Tetragonal CePdAl5Ga from first principles

CePdAl5Ga was modelled from LaPdGa6 (P4/mmm) by replacing La by Ce, then replacing 83.3% of the Ga by Al in an ordered pattern.

How was it computed?
Structure relaxed by PBEsol in the program VASP. Also run on that structure: PBEsol+SOC (VASP). Relaxed separately: the hybrid HSE06 (our DFT code).

Computing times, on virtual CPUs of a shared AMD EPYC server
Method | k-points | One run
PBEsol (VASP) | 8×8×5 | not given
PBEsol+SOC (VASP) | 8×8×5 | not given
r2SCAN (our DFT code) | 8×8×5 | 98 s on 2 CPUs
mBEEF (VASP) | 8×8×5 | not given
HSE06 (our DFT code) | 7×7×4 | 3.2 min on 16 CPUs
One run is the wall time to compute the 8-atom cell from scratch, at fixed geometry with those k-points, plus any analysis of its bands, orbitals and charges, which differs between methods.

HSE06 tends to make a metal's bands too wide and its moments too large, so a GGA is often nearer to measurement. The density of states is a broadened average over interpolated bands, and can be 20% or more from the value at the Fermi level itself. Bulk CePdAl5Ga was computed with parallel spins. At its relaxed geometry under PBEsol, the lower of two antiparallel starts ends within 15 meV per magnetic atom, so the true order is left open.

Where are the atoms?
The crystal is tetragonal (P4mm). Its primitive cell in extended XYZ format, in Å:
8
Lattice="4.2506 0 0 0 4.2506 0 0 0 8.1524" pbc="T T T"
Al 2.125 2.125 1.166
Al 0 2.125 2.693
Al 0 2.125 5.473
Al 2.125 0 2.693
Al 2.125 0 5.473
Ga 2.125 2.125 6.94
Pd 0 0 4.094
Ce 0 0 0.002

What does the calculation predict?
Formation energy (eV/atom): PBEsol gives −0.507, HSE06 gives −0.737
Spin moment per atom (μB): PBEsol gives 0.06, HSE06 gives 0.13, PBEsol+SOC gives 0.06
Volume per atom (Å³): PBEsol gives 18.41, HSE06 gives 18.98
Density of states within 0.4 eV of E_F (states/eV per atom): PBEsol gives 1.35, HSE06 gives 0.20, PBEsol+SOC gives 1.21

It has no band gap in PBEsol, and the states at the Fermi level are mainly Ce f. It has none in HSE06 either. PBEsol in our DFT code has no result, as its electronic state failed the program's own checks. LDA in our DFT code has no result, as its electronic state failed the program's own checks.

What is known of its stability?
At 0 K, the machine-learned potential MACE-MPA-0 finds no imaginary vibration in a supercell of 32 atoms.